Relaxed structures: W3MoS4Se4

A uniaxial stress strained W3MoS4Se4 along [1-100]. Positive strain is tensile. The atoms and the rest of the lattice relaxed, so that the only stress is the imposed one.

W3MoS4Se4 (P3m1), -2.4% uniaxial strain along [1-100], relaxed in PBE+D3(BJ) (VASP):
{"group": "Cm", "cell": {"a": 5.432, "b": 3.23, "c": 25.005, "beta": 90.01}, "sites": [["Mo", "2a", 0.4998, 0.5, 0.8729], ["S", "2a", 0.0023, 0, 0.5606], ["S", "2a", 0.0024, 0, 0.6857], ["S", "2a", 0.0026, 0, 0.0599], ["S", "2a", 0.164, 0.5, 0.4441], ["Se", "2a", 0.0025, 0, 0.1913], ["Se", "2a", 0.1642, 0.5, 0.3127], ["Se", "2a", 0.1642, 0.5, 0.8045], ["Se", "2a", 0.1642, 0.5, 0.9413], ["W", "2a", 0.1671, 0.5, 0.6231], ["W", "2a", 0.1672, 0.5, 0.122], ["W", "2a", 0.4995, 0.5, 0.382]]}

W3MoS4Se4 (P3m1), -1.2% uniaxial strain along [1-100], relaxed in PBE+D3(BJ) (VASP):
{"group": "Cm", "cell": {"a": 5.499, "b": 3.221, "c": 24.965, "beta": 90.0}, "sites": [["Mo", "2a", 0.4999, 0.5, 0.8729], ["S", "2a", 0.0011, 0, 0.5607], ["S", "2a", 0.0012, 0, 0.6856], ["S", "2a", 0.0013, 0, 0.06], ["S", "2a", 0.1654, 0.5, 0.4439], ["Se", "2a", 0.0012, 0, 0.1912], ["Se", "2a", 0.1654, 0.5, 0.3128], ["Se", "2a", 0.1654, 0.5, 0.8046], ["Se", "2a", 0.1655, 0.5, 0.9412], ["W", "2a", 0.1669, 0.5, 0.6231], ["W", "2a", 0.1669, 0.5, 0.122], ["W", "2a", 0.4997, 0.5, 0.3819]]}

W3MoS4Se4 (P3m1), +1.2% uniaxial strain along [1-100], relaxed in PBE+D3(BJ) (VASP):
{"group": "Cm", "cell": {"a": 5.632, "b": 3.206, "c": 24.878, "beta": 90.0}, "sites": [["Mo", "2a", 0.4999, 0.5, 0.873], ["S", "2a", 0.0011, 0, 0.5609], ["S", "2a", 0.0011, 0, 0.6854], ["S", "2a", 0.0012, 0, 0.0602], ["S", "2a", 0.3321, 0, 0.4437], ["Se", "2a", 0.0011, 0, 0.1909], ["Se", "2a", 0.3321, 0, 0.313], ["Se", "2a", 0.3322, 0, 0.8049], ["Se", "2a", 0.3322, 0, 0.941], ["W", "2a", 0.3336, 0, 0.122], ["W", "2a", 0.3337, 0, 0.6232], ["W", "2a", 0.4997, 0.5, 0.3819]]}

W3MoS4Se4 (P3m1), +2.4% uniaxial strain along [1-100], relaxed in PBE+D3(BJ) (VASP):
{"group": "Cm", "cell": {"a": 5.699, "b": 3.199, "c": 24.833, "beta": 90.0}, "sites": [["Mo", "2a", 0.4996, 0.5, 0.873], ["S", "2a", 0.0024, 0, 0.0603], ["S", "2a", 0.0027, 0, 0.5611], ["S", "2a", 0.0027, 0, 0.6854], ["S", "2a", 0.3304, 0, 0.4435], ["Se", "2a", 0.0023, 0, 0.1908], ["Se", "2a", 0.3305, 0, 0.3131], ["Se", "2a", 0.331, 0, 0.805], ["Se", "2a", 0.331, 0, 0.9409], ["W", "2a", 0.3339, 0, 0.122], ["W", "2a", 0.3346, 0, 0.6232], ["W", "2a", 0.4989, 0.5, 0.3819]]}

W3MoS4Se4 (P3m1), +2.4% uniaxial strain along [1-100], other dimensions held, relaxed in PBE+D3(BJ) (VASP):
{"group": "Cm", "cell": {"a": 5.699, "b": 3.213, "c": 24.927, "beta": 90.0}, "sites": [["Mo", "2a", 0.4996, 0.5, 0.873], ["S", "2a", 0.0021, 0, 0.0606], ["S", "2a", 0.0023, 0, 0.6851], ["S", "2a", 0.0023, 0, 0.5614], ["S", "2a", 0.3308, 0, 0.4432], ["Se", "2a", 0.0019, 0, 0.1905], ["Se", "2a", 0.331, 0, 0.3133], ["Se", "2a", 0.3313, 0, 0.8054], ["Se", "2a", 0.3313, 0, 0.9406], ["W", "2a", 0.3339, 0, 0.1219], ["W", "2a", 0.3344, 0, 0.6232], ["W", "2a", 0.499, 0.5, 0.3819]]}
